Fe13Co2Pt (P4/mmm)

The starting structure is that of Fe13Co3 (P4/mmm), with 1/3 of the Co replaced by Pt in one ordered arrangement.

How was it computed?
The geometry is from r2SCAN (our DFT code, 500 eV cutoff) under symmetry constraints. Single-point runs followed with the hybrid HSE06 (our DFT code). Values from PBEsol (our DFT code) and the machine-learned potential PET-OMat-S follow a separate relaxation.

Computing times, on virtual CPUs of a shared AMD EPYC server
Method | k-points | One run
r2SCAN (our DFT code) | 6×6×6 | 65 s on 4 CPUs
r2SCAN (VASP) | 6×6×6 | not given
PBEsol (our DFT code) | 6×6×6 | 1.9 min on 2 CPUs
r2SCAN (our DFT code, second run) | 6×6×6 | 62 s on 2 CPUs
HSE06 (our DFT code) | 6×6×6 | 1.9 min on 16 CPUs
PET-OMat-S | n/a | under 1 s on 1 CPU
PBEsol+DMFT (w2dynamics) | 6×6×6 | not given
One run is the wall time to compute the 16-atom cell from scratch, at fixed geometry with those k-points, plus any analysis of its bands, orbitals and charges, which differs between methods. DMFT's k-points and times are for primitive cells, which can have fewer atoms, and one run covers its bands and all the iterations of its loop.

r2SCAN tends to overstate a metal's moments. HSE06 tends to make a metal's bands too wide and its moments too large, so a GGA is often nearer to measurement. The density of states is a broadened average over interpolated bands, and can be 20% or more from the value at the Fermi level itself. The spins were started parallel, and another order may lie lower.

Where are the atoms?
The crystal is tetragonal (P4/mmm). Its primitive cell in POSCAR format:
Fe13Co2Pt
1.0
5.7572 0 0
0 5.7572 0
0 0 5.7478
Fe Co Pt
13 2 1
Direct
0.5 0 0.5
0.7432 0.2568 0.7463
0.2568 0.7432 0.2537
0.2568 0.7432 0.7463
0.2568 0.2568 0.7463
0 0 0.5
0.7432 0.2568 0.2537
0.7432 0.7432 0.7463
0.7432 0.7432 0.2537
0 0.5 0.5
0.5 0 0
0.2568 0.2568 0.2537
0 0.5 0
0.5 0.5 0.5
0.5 0.5 0
0 0 0

What does the calculation predict?
Property | r2SCAN | PBEsol | PET-OMat-S | HSE06
Formation energy (eV/atom) | −0.134 | −0.013 | −0.041 | n/a
Bulk modulus (GPa) | n/a | 204 | 160 | n/a
Density of states within 0.4 eV of E_F (states/eV per atom) | 0.48 | 0.79 | n/a | 0.36
Shear modulus (GPa) | n/a | 95 | 81 | n/a

What is known of its stability?
At 0 K, PBEsol finds no imaginary vibration at the zone centre.